Computed properties of RuCuBi2O6 (R3)

RuCuBi2O6 was built from RuAgBi2O6 (R3) by replacing Ag by Cu.

Method
PBEsol: plane-wave DFT, gave the structure
SevenNet-l3i5: machine-learned potential, relaxed for itself
r2SCAN: meta-GGA DFT, relaxed for itself

Computing times, on virtual CPUs of a shared AMD EPYC server
Method | k-points | One run
PBEsol | 7×7×7 | 95 s on 1 CPU
r2SCAN | 7×7×7 | 87 s on 1 CPU
HSE06 | 7×7×7 | 83 s on 12 CPUs
HSEsol | 7×7×7 | 2.8 min on 12 CPUs
SevenNet-l3i5 | n/a | under 1 s on 1 CPU
One run is the wall time to compute the 10-atom cell from scratch, at fixed geometry with those k-points, plus any analysis of its bands, orbitals and charges, which differs between methods.

PBEsol often misses the gap of magnetic compounds like this one. The density of states is a broadened average over interpolated bands, and can be 20% or more from the value at the Fermi level itself. Bulk RuCuBi2O6 was computed with parallel spins. At its relaxed geometry under PBEsol, the lower of two antiparallel starts ends about 95 meV per magnetic atom lower, so the moment, gap and stability given are not the ground state's. A review of the runs doubts the volume per atom, band gap, bulk modulus, shear modulus and formation energy from r2SCAN, as this method may have relaxed the cell to another structure than the given one.

Structure
data_RuCuBi2O6
_symmetry_space_group_name_H-M 'R3'
_symmetry_Int_Tables_number 146
_cell_length_a 5.654
_cell_length_b 5.654
_cell_length_c 14.171
_cell_angle_alpha 90
_cell_angle_beta 90
_cell_angle_gamma 120
loop_
_atom_site_label
_atom_site_fract_x
_atom_site_fract_y
_atom_site_fract_z
O1 0.0741 0.3425 0.1381
O2 0.0398 0.6207 0.2957
Ru1 0 0 0.5413
Cu1 0 0 0.9754
Bi1 0 0 0.2387
Bi2 0 0 0.7576

Properties
Property | PBEsol | SevenNet-l3i5 | r2SCAN
Formation energy (eV/atom) | −1.000 | −0.951 | n/a
Spin moment per atom (μB) | 0.12 | n/a | 0.30
Volume per atom (Å³) | 13.08 | 13.65 | n/a
Bulk modulus (GPa) | 72 | 40 | n/a
Density of states at E_F (states/eV per atom) | 0.60 | n/a | n/a
Shear modulus (GPa) | 26 | 22 | n/a

It has no band gap in PBEsol, and the states at the Fermi level are mainly Ru d and O p. PBEsol+DMFT in the program w2dynamics has no result, as its self-consistent loop didn't settle.

Stability
At 0 K, PBEsol finds no imaginary vibration at the zone centre.